Crystal record: Ag2P2S3Te3 (Cm)

The starting structure is that of AgPS3 (C2/m), with half of the S replaced by Te in one ordered arrangement.

Method
The DFT code relaxed the cell in PBEsol, with the DFT code's soft PAW datasets, plane waves to 420 eV, Gaussian smearing of 0.1 eV. That geometry also served for the hybrid HSE03 and r2SCAN. A copy was also relaxed with the machine-learned potential MACE-MPA-0.

Computing times, on virtual CPUs of a shared Intel Xeon (Granite Rapids) server
Method | k-points | One run
PBEsol | 5×5×6 | 3.2 min on 1 CPU
r2SCAN | 5×5×6 | 3.4 min on 1 CPU
HSE03 | 3×3×4 | 5.1 min on 2 CPUs
MACE-MPA-0 | n/a | under 1 s on 1 CPU
One run is the wall time to compute the 10-atom cell from scratch, at fixed geometry with those k-points, plus any analysis of its bands, orbitals and charges, which differs between methods.

A machine-learned potential finds that this structure, once disturbed, distorts and gains at least 21 meV per atom. Spin-orbit coupling is left out of the properties listed below, though the crystal holds Te. The formation energy's elemental references include orthorhombic P and the S8 molecule.

Structure
{"space_group": "Cm (No. 8)", "abc_angstrom": [11.22, 7.533, 6.423], "angles": [90, 119.67, 90], "sites": [["P", "2a", 0.334, 0, 0.4015], ["P", "2a", 0.6687, 0, 0.5647], ["S", "2a", 0.7157, 0, 0.2915], ["S", "2a", 0.8272, 0, 0.8979], ["S", "2a", 0.1627, 0, 0.0721], ["Ag", "4b", 0.0055, 0.2696, 0.0308], ["Te", "2a", 0.2789, 0, 0.7364], ["Te", "4b", 0.0009, 0.2417, 0.4871]]}

Ag has 3 S at 2.62 to 2.73 and 2 Te at 2.88 to 2.96 Å.

Properties
Band gap (eV): PBEsol gives 0.15, HSE03 gives 0.62, r2SCAN gives 0.42
Formation energy (eV/atom): PBEsol gives −0.037, MACE-MPA-0 gives −0.051
Volume per atom (Å³): PBEsol gives 23.58, MACE-MPA-0 gives 26.80

The PBEsol gap is so narrow that the bands may be crossed or inverted.

Stability
At 0 K, MACE-MPA-0 finds almost no stiffness against one strain.